Relaxed structures: Ni3Sb2PBr

A uniaxial stress strained Ni3Sb2PBr along [100]. Positive strain is tensile. Indices refer to the conventional cell of the ordered crystal (C2). The atoms and the rest of the lattice relaxed, so that the only stress is the imposed one.

Ni3Sb2PBr (C2), +0.75% uniaxial strain along [100], relaxed in PBEsol:
{"group": "C2", "cell": {"a": 11.08, "b": 7.79, "c": 7.843, "beta": 134.65}, "sites": [["Br", "4c", 0.2043, 0.7908, 0.2353], ["Ni", "2a", 0, 0.2467, 0], ["Ni", "2b", 0, 0.2762, 0.5], ["Ni", "4c", 0.2284, 0.7446, 0.9562], ["Ni", "4c", 0.2366, 0.4832, 0.2581], ["P", "4c", 0.226, 0.7121, 0.6832], ["Sb", "4c", 0.0145, 0.0166, 0.7306], ["Sb", "4c", 0.0149, 0.4912, 0.7648]]}

Ni3Sb2PBr (C2), +1.5% uniaxial strain along [100], relaxed in PBEsol:
{"group": "C2", "cell": {"a": 11.045, "b": 7.773, "c": 7.871, "beta": 134.43}, "sites": [["Br", "4c", 0.2042, 0.791, 0.2331], ["Ni", "2a", 0, 0.2465, 0], ["Ni", "2b", 0, 0.2764, 0.5], ["Ni", "4c", 0.2271, 0.7455, 0.9531], ["Ni", "4c", 0.2365, 0.4832, 0.2585], ["P", "4c", 0.2264, 0.7117, 0.683], ["Sb", "4c", 0.0132, 0.0169, 0.7287], ["Sb", "4c", 0.0154, 0.4903, 0.7659]]}

Ni3Sb2PBr (C2), +2.25% uniaxial strain along [100], relaxed in PBEsol:
{"group": "C2", "cell": {"a": 11.014, "b": 7.756, "c": 7.896, "beta": 134.18}, "sites": [["Br", "4c", 0.0267, 0.2088, 0.2308], ["Ni", "2a", 0, 0.7534, 0], ["Ni", "2b", 0, 0.2235, 0.5], ["Ni", "4c", 0.0227, 0.5168, 0.2592], ["Ni", "4c", 0.2242, 0.7537, 0.9498], ["P", "4c", 0.044, 0.7887, 0.3171], ["Sb", "4c", 0.215, 0.483, 0.7268], ["Sb", "4c", 0.2492, 0.5106, 0.2334]]}

Ni3Sb2PBr (C2), +2.25% uniaxial strain along [100], other dimensions held, relaxed in PBEsol:
{"group": "C2", "cell": {"a": 11.113, "b": 7.807, "c": 7.904, "beta": 134.24}, "sites": [["Br", "4c", 0.2062, 0.7908, 0.2351], ["Ni", "2a", 0, 0.2543, 0], ["Ni", "2b", 0, 0.2774, 0.5], ["Ni", "4c", 0.2288, 0.7435, 0.9559], ["Ni", "4c", 0.2373, 0.4831, 0.2584], ["P", "4c", 0.2294, 0.7122, 0.6876], ["Sb", "4c", 0.0141, 0.0147, 0.7269], ["Sb", "4c", 0.0164, 0.4899, 0.7678]]}
